Relaxed structures: Hf3Zr3CN3

In Hf3Zr3CN3, one Zr atom in 9 (next to 2 C and 4 N) was replaced by Ti, Sn or Ta. All runs used one cell of 30 atoms, in which the atoms and the lattice relaxed.

Hf3Zr3CN3 (P1), relaxed in r2SCAN:
30
Lattice="0.1218 -3.2753 -5.588 7.9206 1.64 0.7162 -0.1244 -6.5526 5.5891" pbc="T T T"
N 4.01 -1.636 -3.602
N 6.792 -1.637 -3.558
Zr 2.731 -3.274 -2.686
Hf 7.932 -3.274 -2.57
Zr 5.311 -4.913 -1.702
Zr 5.312 -1.637 -1.703
C 3.907 -6.55 -0.782
C 3.907 -3.274 -0.782
C 3.908 0.002 -0.783
N 6.738 -6.551 -0.707
N 6.738 -3.275 -0.707
N 6.739 0.001 -0.707
Zr 2.66 -8.188 0.136
Zr 2.661 -4.912 0.136
Zr 2.662 -1.636 0.136
Hf 7.877 -4.913 0.218
Hf 7.878 -1.637 0.218
Hf 5.246 -6.551 1.096
Hf 5.247 -3.275 1.095
Hf 5.248 0.001 1.095
N 3.887 -4.913 1.987
N 6.668 -4.913 2.03
N 3.888 -1.637 1.986
N 6.669 -1.637 2.03
Zr 2.608 -6.55 2.903
Zr 2.608 -3.274 2.902
Hf 7.809 -6.551 3.019
Hf 7.81 -3.275 3.019
Zr 5.188 -4.913 3.886
Hf 7.754 -4.913 5.806

Hf3Zr3CN3 (P1), relaxed in PBEsol:
30
Lattice="0.1551 -3.2574 -5.5437 7.8404 1.6281 0.6633 -0.1542 -6.5161 5.5445" pbc="T T T"
N 3.99 -1.629 -3.608
N 6.746 -1.629 -3.549
Zr 2.726 -3.258 -2.713
Hf 7.869 -3.258 -2.569
Zr 5.281 -4.887 -1.72
Zr 5.281 -1.629 -1.721
C 3.878 -6.516 -0.816
C 3.878 -3.258 -0.816
C 3.878 0 -0.817
N 6.671 -6.516 -0.725
N 6.671 -3.258 -0.725
N 6.671 0 -0.725
Zr 2.637 -8.146 0.086
Zr 2.636 -4.888 0.086
Zr 2.636 -1.63 0.085
Hf 7.802 -4.887 0.196
Hf 7.802 -1.63 0.196
Hf 5.198 -6.516 1.058
Hf 5.198 -3.258 1.058
Hf 5.197 -0.001 1.058
N 3.836 -4.887 1.936
N 3.835 -1.629 1.936
N 6.592 -4.887 1.995
N 6.592 -1.629 1.995
Zr 2.572 -6.517 2.831
Zr 2.571 -3.259 2.831
Hf 7.715 -6.516 2.975
Hf 7.714 -3.258 2.975
Zr 5.126 -4.887 3.824
Hf 7.647 -4.888 5.74

Ti substituting for Zr (next to 2 C and 4 N) in Hf3Zr3CN3 (P1), 1 in 9, relaxed in r2SCAN (doubtful: the result may have an error that comes from the set-up or the analysis):
30
Lattice="-0.1326 -3.19 -5.6062 7.9529 1.749 0.9901 -0.0416 -6.4853 5.667" pbc="T T T"
N 3.876 -1.475 -3.351
N 6.603 -1.524 -3.415
Hf 7.73 -3.14 -2.453
Zr 2.584 -3.054 -2.42
Zr 5.155 -4.723 -1.492
Ti 5.16 -1.502 -1.494
C 3.852 -3.069 -0.557
N 6.616 -3.133 -0.562
C 3.909 0.087 -0.575
N 6.669 0.054 -0.582
N 6.578 -6.38 -0.532
C 3.763 -6.329 -0.515
Hf 7.819 -1.559 0.319
Zr 2.517 -7.946 0.45
Hf 7.784 -4.787 0.358
Zr 2.579 -4.695 0.426
Zr 2.643 -1.476 0.404
Hf 5.157 -6.372 1.342
Hf 5.216 -3.13 1.301
Hf 5.274 0.093 1.293
N 6.631 -4.787 2.216
N 3.916 -1.5 2.246
N 6.679 -1.549 2.187
N 3.87 -4.736 2.266
Hf 7.764 -6.427 3.187
Zr 2.597 -6.343 3.22
Hf 7.841 -3.189 3.161
Zr 2.649 -3.112 3.202
Zr 5.23 -4.783 4.136
Hf 7.858 -4.82 5.979

Sn substituting for Zr (next to 2 C and 4 N) in Hf3Zr3CN3 (P1), 1 in 9, relaxed in r2SCAN (doubtful: the result may have an error that comes from the set-up or the analysis):
30
Lattice="-0.171 -3.2314 -5.7045 7.9599 1.8108 1.0296 -0.054 -6.5909 5.7786" pbc="T T T"
N 6.65 -1.489 -3.733
N 3.725 -1.456 -3.547
Zr 2.552 -3.067 -2.437
Hf 7.61 -3.109 -2.449
Zr 5.129 -4.778 -1.488
Sn 5.124 -1.529 -1.393
Hf -0.164 -6.699 -0.596
C 3.719 -6.388 -0.518
N 6.576 -6.449 -0.543
C 3.726 -3.179 -0.477
C 3.817 0.185 -0.519
N 6.766 0.31 -0.495
N 6.67 -3.413 -0.407
Hf 7.705 -1.58 0.289
Zr 2.473 -7.989 0.456
Zr 2.542 -4.77 0.479
Zr 2.661 -1.485 0.469
Hf 5.303 0.171 1.31
Hf 5.134 -6.451 1.351
Hf 5.215 -3.182 1.377
N 6.632 -4.857 2.294
N 3.857 -4.792 2.323
N 6.693 -1.552 2.255
N 3.929 -1.482 2.315
Hf 7.812 -3.205 3.207
Hf 7.608 -6.596 3.3
Zr 2.637 -6.402 3.287
Zr 2.676 -3.132 3.278
Zr 5.236 -4.814 4.236
Hf -0.015 -6.643 5.028

Sn substituting for Zr (next to 2 C and 4 N) in Hf3Zr3CN3 (P1), 1 in 9, relaxed in PBEsol (doubtful: the result may have an error that comes from the set-up or the analysis):
30
Lattice="-0.1885 -3.206 -5.6681 7.8835 1.8212 1.0358 -0.0629 -6.5506 5.7484" pbc="T T T"
N 6.566 -1.467 -3.691
N 3.682 -1.421 -3.515
Hf 7.516 -3.08 -2.43
Zr 2.527 -3.018 -2.408
Zr 5.064 -4.735 -1.469
Sn 5.072 -1.504 -1.392
N 6.474 -6.396 -0.527
C 3.657 -6.327 -0.5
C 3.681 -3.144 -0.459
C 3.779 0.206 -0.508
N 6.684 0.31 -0.487
N 6.578 -3.368 -0.401
Hf 7.63 -1.555 0.297
Hf 7.698 -4.849 0.438
Zr 2.417 -7.914 0.474
Zr 2.501 -4.715 0.495
Zr 2.632 -1.451 0.481
Hf 5.253 0.179 1.312
Hf 5.068 -6.391 1.357
Hf 5.156 -3.148 1.381
N 6.611 -1.534 2.246
N 6.544 -4.815 2.291
N 3.802 -4.739 2.327
N 3.885 -1.461 2.317
Hf 7.723 -3.179 3.201
Hf 7.527 -6.537 3.29
Zr 2.599 -6.338 3.285
Zr 2.641 -3.086 3.274
Zr 5.179 -4.769 4.221
Hf -0.022 -6.613 4.994

Ta substituting for Zr (next to 2 C and 4 N) in Hf3Zr3CN3 (P1), 1 in 9, relaxed in r2SCAN (doubtful: the cell's symmetry or starting geometry may have kept it from a lower structure):
30
Lattice="-0.0174 -3.2276 -5.5953 7.95 1.6183 0.9125 0.0126 -6.4603 5.5981" pbc="T T T"
N 3.969 -1.613 -3.388
N 6.677 -1.617 -3.433
Zr 2.627 -3.223 -2.516
Hf 7.89 -3.218 -2.496
Zr 5.275 -4.83 -1.574
Ta 5.218 -1.609 -1.56
C 3.935 -3.178 -0.652
C 3.899 -6.459 -0.616
N 6.717 -6.456 -0.605
N 6.7 -3.196 -0.626
C 3.935 -0.04 -0.646
N 6.701 -0.032 -0.625
Zr 2.673 -8.095 0.336
Zr 2.685 -4.816 0.315
Hf 7.914 -4.845 0.294
Zr 2.65 -1.609 0.329
Hf 7.909 -1.608 0.285
Hf 5.28 -6.458 1.247
Hf 5.287 -3.214 1.219
Hf 5.283 -0.01 1.24
N 6.717 -4.844 2.124
N 6.718 -1.608 2.123
N 3.954 -4.844 2.155
N 3.957 -1.607 2.153
Zr 2.64 -6.456 3.083
Hf 7.915 -6.462 3.098
Zr 2.682 -3.226 3.081
Hf 7.909 -3.233 3.099
Zr 5.289 -4.857 4.021
Hf 7.923 -4.848 5.892

Ta substituting for Zr (next to 2 C and 4 N) in Hf3Zr3CN3 (P1), 1 in 9, relaxed in PBEsol (doubtful: the cell's symmetry or starting geometry may have kept it from a lower structure):
30
Lattice="-0.0144 -3.2005 -5.5472 7.8879 1.6072 0.8991 0.0068 -6.4084 5.5514" pbc="T T T"
N 3.939 -1.598 -3.362
N 6.623 -1.601 -3.403
Zr 2.612 -3.195 -2.494
Hf 7.832 -3.194 -2.477
Zr 5.239 -4.79 -1.565
Ta 5.194 -1.595 -1.552
C 3.873 -6.404 -0.615
N 6.654 -6.403 -0.605
C 3.907 -3.153 -0.649
N 6.637 -3.168 -0.627
C 3.909 -0.037 -0.644
N 6.64 -0.031 -0.626
Zr 2.647 -8.026 0.327
Zr 2.655 -4.776 0.306
Hf 7.851 -4.8 0.286
Zr 2.626 -1.594 0.318
Hf 7.848 -1.596 0.28
Hf 5.238 -6.403 1.233
Hf 5.245 -3.187 1.209
Hf 5.244 -0.009 1.226
N 3.92 -4.802 2.135
N 6.659 -4.803 2.107
N 3.924 -1.593 2.133
N 6.662 -1.595 2.107
Zr 2.621 -6.401 3.056
Hf 7.847 -6.406 3.068
Zr 2.652 -3.198 3.055
Hf 7.846 -3.203 3.069
Zr 5.25 -4.814 3.983
Hf 7.852 -4.808 5.84
